Relaxed structures: Ta2VO6

In Ta2VO6, one Ta atom in 8 was replaced by Cu, Ru or Au. All runs used one cell of 36 atoms, in which the atoms and the lattice relaxed.

Ta2VO6 (P42/mnm), spin-polarized, not the ground state, relaxed in HSE03:
{"group": "P4_2/mnm", "cell": {"a": 4.778, "c": 9.134}, "sites": [["O", "4f", 0.186, 0.814, 0.5], ["O", "8j", 0.205, 0.795, 0.1773], ["Ta", "4e", 0, 0, 0.3305], ["V", "2a", 0, 0, 0]]}

Cu substituting for Ta in Ta2VO6 (P42/mnm), 1 in 8, spin-polarized, not the ground state, relaxed in r2SCAN:
36
Lattice="-4.7122 4.7122 0 -4.7052 -4.7052 0 4.7087 -0.0035 9.1468" pbc="T T T"
O -3.256 -3.256 0.006
O -1.449 -1.449 0.006
V 0 0 0.123
O -1.006 1.006 1.352
O -3.707 3.707 1.352
O -3.784 -0.922 1.553
O -5.634 0.929 1.553
Ta -2.356 2.356 1.575
Ta -2.353 -2.353 1.671
O -3.282 -3.282 3.017
O -6.12 -1.408 3.034
O -1.423 -1.423 3.017
Ta -4.709 0.004 3.024
Cu 0 0 2.973
O -3.298 1.415 3.034
V -2.353 -2.353 4.529
O -3.816 -0.889 4.576
O -5.601 0.896 4.576
V -2.356 2.356 4.627
O 0.997 -0.997 4.71
O -0.997 0.997 4.71
Ta 0 0 5.951
O -1.421 -1.421 6.141
Ta -4.709 0.004 6.129
O 1.421 1.421 6.141
O -3.305 1.408 6.165
O -1.408 3.305 6.165
O -0.931 -3.774 7.591
Ta -2.353 -2.353 7.609
O -3.774 -0.931 7.591
O 0.938 -0.938 7.585
O -0.938 0.938 7.585
Ta -2.356 2.356 7.696
O -1.426 -1.426 9.093
V 0 0 9.092
O 1.426 1.426 9.093

Cu substituting for Ta in Ta2VO6 (P42/mnm), 1 in 8, spin-polarized, not the ground state, relaxed in PBEsol:
36
Lattice="-4.7003 4.7003 0 -4.7047 -4.7047 0 4.7025 0.0022 9.0243" pbc="T T T"
V 0 0 0.125
O -0.978 0.978 1.336
O -3.722 3.722 1.336
O -3.766 -0.938 1.498
O -5.639 0.934 1.498
Ta -2.35 2.35 1.534
Ta -2.352 -2.352 1.664
O -3.29 -3.29 3.014
O -6.11 -1.41 3.004
O -1.415 -1.415 3.014
Ta -4.702 -0.002 2.958
Cu 0 0 3.007
O -3.295 1.405 3.004
V -2.352 -2.352 4.47
O -3.789 -0.916 4.514
O -5.616 0.912 4.514
V -2.35 2.35 4.529
O 1.024 -1.024 4.657
O -1.024 1.024 4.657
Ta 0 0 5.872
O -1.42 -1.42 6.031
O 1.42 1.42 6.031
Ta -4.702 -0.002 6.053
O -3.3 1.401 6.056
O -1.401 3.3 6.056
O -0.935 -3.77 7.512
Ta -2.352 -2.352 7.491
O -3.77 -0.935 7.512
O 0.933 -0.933 7.49
O -0.933 0.933 7.49
Ta -2.35 2.35 7.57
O -1.421 -1.421 8.982
V 0 0 8.982
O -3.277 1.424 9.021
O 1.421 1.421 8.982
O -1.424 3.277 9.021

Ru substituting for Ta in Ta2VO6 (P42/mnm), 1 in 8, spin-polarized, not the ground state, relaxed in r2SCAN:
36
Lattice="-4.7309 4.7309 0 -4.7342 -4.7342 0 4.7326 0.0017 9.0467" pbc="T T T"
V 0 0 0.104
O -3.792 -0.942 1.528
O -5.673 0.939 1.528
O -0.966 0.966 1.532
Ta -2.365 2.365 1.539
O -3.765 3.765 1.532
Ta -2.367 -2.367 1.639
O -3.306 -3.306 2.988
O -6.141 -1.41 2.984
O -1.429 -1.429 2.988
Ta -4.733 -0.002 2.965
O -3.324 1.407 2.984
Ru 0 0 3.109
V -2.367 -2.367 4.509
O -3.829 -0.906 4.525
O -5.637 0.902 4.525
V -2.365 2.365 4.524
O 1.027 -1.027 4.572
O -1.027 1.027 4.572
Ta 0 0 5.832
O -1.409 -1.409 6.071
Ta -4.733 -0.002 6.068
O -3.328 1.403 6.08
O 1.409 1.409 6.071
O -1.403 3.328 6.08
O 0.953 -0.953 7.447
O -0.953 0.953 7.447
O -0.953 -3.781 7.509
Ta -2.367 -2.367 7.499
O -3.781 -0.953 7.509
Ta -2.365 2.365 7.563
O -1.457 -1.457 9.024
V 0 0 8.976
O -3.284 1.447 9.044
O 1.457 1.457 9.024
O -1.447 3.284 9.044

Ru substituting for Ta in Ta2VO6 (P42/mnm), 1 in 8, spin-polarized, not the ground state, relaxed in PBEsol:
36
Lattice="-4.729 4.729 0 -4.7323 -4.7323 0 4.7307 0.0017 8.9077" pbc="T T T"
V 0 0 0.104
O -3.781 -0.951 1.468
O -5.68 0.948 1.468
O -0.955 0.955 1.515
Ta -2.365 2.365 1.526
O -3.774 3.774 1.515
Ta -2.366 -2.366 1.607
Ta -4.731 -0.002 2.91
O -3.317 -3.317 2.969
O -6.133 -1.404 2.967
O -1.415 -1.415 2.969
O -3.328 1.401 2.967
Ru 0 0 3.081
V -2.366 -2.366 4.423
V -2.364 2.365 4.44
O 1.04 -1.04 4.487
O -3.809 -0.923 4.456
O -5.652 0.92 4.456
O -1.04 1.04 4.487
Ta 0 0 5.741
O -1.415 -1.415 5.94
O 1.415 1.415 5.94
Ta -4.731 -0.002 5.988
O -3.325 1.404 5.957
O -1.404 3.325 5.957
O -0.957 -3.776 7.43
Ta -2.366 -2.366 7.382
O -3.776 -0.957 7.43
O 0.942 -0.942 7.352
O -0.942 0.942 7.352
Ta -2.365 2.365 7.434
O -1.442 -1.442 8.894
V 0 0 8.852
O -3.294 1.435 8.898
O 1.442 1.442 8.894
O -1.435 3.294 8.898

Ru substituting for Ta in Ta2VO6 (P42/mnm), 1 in 8, spin-polarized, not the ground state, relaxed in HSE06:
36
Lattice="-4.7264 4.7264 0 -4.7273 -4.7273 0 4.7268 0.0004 9.0655" pbc="T T T"
V 0 0 0.104
O -3.804 -0.923 1.516
O -5.65 0.922 1.516
O -0.972 0.972 1.502
Ta -2.363 2.363 1.535
O -3.755 3.755 1.502
Ta -2.364 -2.364 1.671
O -3.298 -3.298 2.96
O -6.138 -1.412 2.983
O -1.429 -1.429 2.96
Ta -4.727 0 2.982
O -3.316 1.411 2.983
Ru 0 0 3.099
V -2.364 -2.364 4.549
O -3.844 -0.883 4.534
O -5.609 0.882 4.534
V -2.363 2.363 4.546
O 1.024 -1.024 4.587
O -1.024 1.024 4.587
Ta 0 0 5.819
O -1.387 -1.387 6.136
Ta -4.727 0 6.067
O -3.319 1.408 6.106
O 1.387 1.387 6.136
O -1.408 3.319 6.106
O -0.948 -3.78 7.522
Ta -2.364 -2.364 7.494
O -3.78 -0.948 7.522
O 0.946 -0.946 7.494
O -0.946 0.946 7.494
Ta -2.363 2.363 7.601
O -1.448 -1.448 9.041
V 0 0 8.978
O 1.448 1.448 9.041
O -3.284 1.443 9.053
O -1.443 3.284 9.053

Ru substituting for Ta in Ta2VO6 (P42/mnm), 1 in 8, spin-polarized, not the ground state, relaxed in HSE03:
36
Lattice="-4.7194 4.7194 0 -4.7253 -4.7253 0 4.7223 0.003 9.0816" pbc="T T T"
V 0 0 0.109
O -3.79 -0.936 1.547
O -5.655 0.93 1.547
O -0.964 0.964 1.515
Ta -2.36 2.36 1.542
O -3.755 3.755 1.515
Ta -2.363 -2.363 1.66
O -3.288 -3.288 2.99
O -6.133 -1.414 2.99
O -1.437 -1.437 2.99
Ta -4.722 -0.003 2.975
O -3.312 1.408 2.99
Ru 0 0 3.119
V -2.363 -2.363 4.532
O -3.824 -0.902 4.543
O -5.621 0.896 4.543
O 1.021 -1.021 4.602
O -1.021 1.021 4.602
V -2.36 2.36 4.554
Ta 0 0 5.851
O -1.412 -1.412 6.107
Ta -4.722 -0.003 6.085
O -3.318 1.401 6.109
O 1.412 1.412 6.107
O -1.401 3.318 6.109
O -0.945 -3.781 7.533
Ta -2.363 -2.363 7.541
O 0.954 -0.954 7.465
O -3.781 -0.945 7.533
O -0.954 0.954 7.465
Ta -2.36 2.36 7.6
V 0 0 9.004
O -1.458 -1.458 9.054
O -3.276 1.443 9.076
O 1.458 1.458 9.054
O -1.443 3.276 9.076

Au substituting for Ta in Ta2VO6 (P42/mnm), 1 in 8, spin-polarized, not the ground state, relaxed in PBEsol:
36
Lattice="-4.7369 4.7369 0 -4.7264 -4.7264 0 4.7316 -0.0052 9.1111" pbc="T T T"
O -3.28 -3.28 0.003
O -1.446 -1.446 0.003
V 0 0 0.034
O -1.023 1.023 1.171
O -3.714 3.714 1.171
O -3.787 -0.94 1.536
O -5.676 0.95 1.536
Ta -2.368 2.368 1.508
Ta -2.363 -2.363 1.626
O -3.266 -3.266 3.045
O -1.46 -1.46 3.045
O -6.159 -1.422 3.016
Ta -4.732 0.005 2.986
O -3.304 1.433 3.016
Au 0 0 3.11
V -2.363 -2.363 4.53
O -3.817 -0.909 4.543
O -5.646 0.92 4.543
V -2.368 2.368 4.598
O 1.108 -1.108 4.906
O -1.108 1.108 4.906
Ta 0 0 6.008
O -1.425 -1.425 6.077
Ta -4.732 0.005 6.086
O 1.425 1.425 6.077
O -3.334 1.403 6.165
O -1.403 3.333 6.165
O -0.94 -3.786 7.533
O -3.786 -0.94 7.533
Ta -2.363 -2.363 7.556
O 0.937 -0.937 7.6
O -0.937 0.937 7.6
Ta -2.368 2.368 7.62
O -1.424 -1.424 9.025
O 1.424 1.424 9.025
V 0 0 9.098
